Relaxed structures: InGa2SbAs2

The amount of Cd in InGa2SbAs2 was varied, by putting it in place of one Ga atom (next to 1 As and 3 Sb) in cells of 24 and 12 atoms. In each cell the atoms and the lattice relaxed.

Cd substituting for Ga (next to 1 As and 3 Sb) in InGa2SbAs2 (P3m1), 12.5% Cd, relaxed in PBEsol (GPAW):
{"group": "P3m1", "cell": {"a": 8.422, "c": 10.482}, "sites": [["As", "1a", 0, 0, 0.2597], ["As", "1b", "1/3", "2/3", 0.58], ["As", "3d", 0.3361, 0.1681, 0.59], ["As", "3d", 0.5007, 0.0014, 0.2417], ["Cd", "1a", 0, 0, 0.0178], ["Ga", "1c", "2/3", "1/3", 0.6648], ["Ga", "3d", 0.0018, 0.5009, 0.0069], ["Ga", "3d", 0.1684, 0.3368, 0.6575], ["In", "1b", "1/3", "2/3", 0.3289], ["In", "3d", 0.3361, 0.168, 0.3381], ["Sb", "1c", "2/3", "1/3", 0.9176], ["Sb", "3d", 0.1695, 0.339, 0.9095]]}

Cd substituting for Ga (next to 1 As and 3 Sb) in InGa2SbAs2 (P3m1), 25% Cd, relaxed in PBEsol (GPAW):
12
Lattice="2.0933 -3.6256 0 -4.1865 0 0 0 0 -21.3777" pbc="T T T"
Sb -2.093 -1.209 -20.225
Ga -2.093 -1.209 -17.59
As 0 -2.417 -16.815
In 0 -2.417 -14.184
As 0 0 -13.226
Ga 0 0 -10.776
Sb -2.093 -1.209 -9.802
Ga -2.093 -1.209 -7.144
As 0 -2.417 -6.392
In 0 -2.417 -3.742
As 0 0 -2.793
Cd 0 0 -0.233
